Relaxed structures: CaV2O6

Films of CaV2O6 with (010) faces were cut to different thicknesses. Each has the bulk's composition, and bare surfaces. Indices refer to the conventional cell of the ordered crystal (C2/m). The in-plane lattice was held at the bulk's, and all atoms relaxed.

The (010) surface of CaV2O6 (C2/m), 3.7 Å film, relaxed in PBE (VASP):
18
Lattice="7.259 0.0013 0 -2.0121 10.6249 0 0 0 14.8285" pbc="T T F"
O 1.005 1.767 6.166
O 4.242 8.859 6.166
O 3.639 3.07 6.364
O 1.607 7.556 6.364
V 1.909 2.929 6.95
V 3.338 7.697 6.95
Ca 0 0 7.079
O 0.988 4.306 7.172
O 4.259 6.32 7.172
O 5.265 1.008 7.656
Ca -1.006 5.312 7.749
O -0.018 9.618 7.656
V 4.344 2.384 7.878
V 0.902 8.242 7.878
O 2.613 2.244 8.464
O 2.633 8.382 8.464
O 5.248 3.547 8.663
O -0.001 7.079 8.663

The (010) surface of CaV2O6 (C2/m), 5.5 Å film, relaxed in PBE (VASP):
27
Lattice="7.259 0.0013 0 -2.0121 10.6249 0 0 0 16.6569" pbc="T T F"
O 0.691 4.034 5.665
O 4.556 6.592 5.665
Ca -1.006 5.312 6.567
O 0.811 1.493 6.702
V 1.455 3.008 6.749
V 3.792 7.618 6.749
O 4.436 9.134 6.702
O 3.281 2.917 6.859
O 1.966 7.71 6.859
Ca 0 0 8.328
O 5.187 1.382 8.328
V 4.298 2.766 8.328
O 0.97 3.719 8.328
O 5.372 4.107 8.328
O -0.125 6.519 8.328
O 4.277 6.907 8.328
V 0.949 7.86 8.328
O 0.06 9.244 8.328
O 3.281 2.917 9.798
O 1.966 7.71 9.798
V 1.455 3.008 9.908
V 3.792 7.618 9.908
O 0.811 1.493 9.955
O 4.436 9.134 9.955
Ca -1.006 5.312 10.09
O 0.691 4.034 10.992
O 4.556 6.592 10.992

The (010) surface of CaV2O6 (C2/m), 7.3 Å film, relaxed in PBE (VASP):
36
Lattice="7.259 0.0013 0 -2.0121 10.6249 0 0 0 18.4854" pbc="T T F"
O 0.9 4.171 6.213
O 4.346 6.455 6.213
O 3.676 2.965 6.466
O 1.571 7.661 6.466
O 1.181 1.475 6.643
O 4.066 9.151 6.643
Ca -1.006 5.312 6.689
V 1.895 2.958 6.818
V 3.352 7.668 6.818
O 5.475 1.534 7.892
O -0.228 9.092 7.892
Ca 0 0 7.984
V 4.407 2.76 8.147
V 0.839 7.866 8.147
O 5.319 4.16 8.435
O -0.072 6.467 8.435
O 2.299 3.144 8.554
O 2.948 7.482 8.554
O 3.954 2.17 9.932
O 1.293 8.456 9.932
O 0.934 1.154 10.051
O 4.313 9.472 10.051
V 1.845 2.554 10.338
V 3.401 8.072 10.338
Ca -1.006 5.312 10.501
O 0.778 3.779 10.593
O 4.469 6.847 10.593
V 4.358 2.356 11.667
V 0.889 8.27 11.667
Ca 0 0 11.796
O 5.072 3.839 11.843
O 0.174 6.787 11.843
O 2.577 2.348 12.02
O 2.67 8.278 12.02
O 5.353 1.143 12.272
O -0.106 9.483 12.272
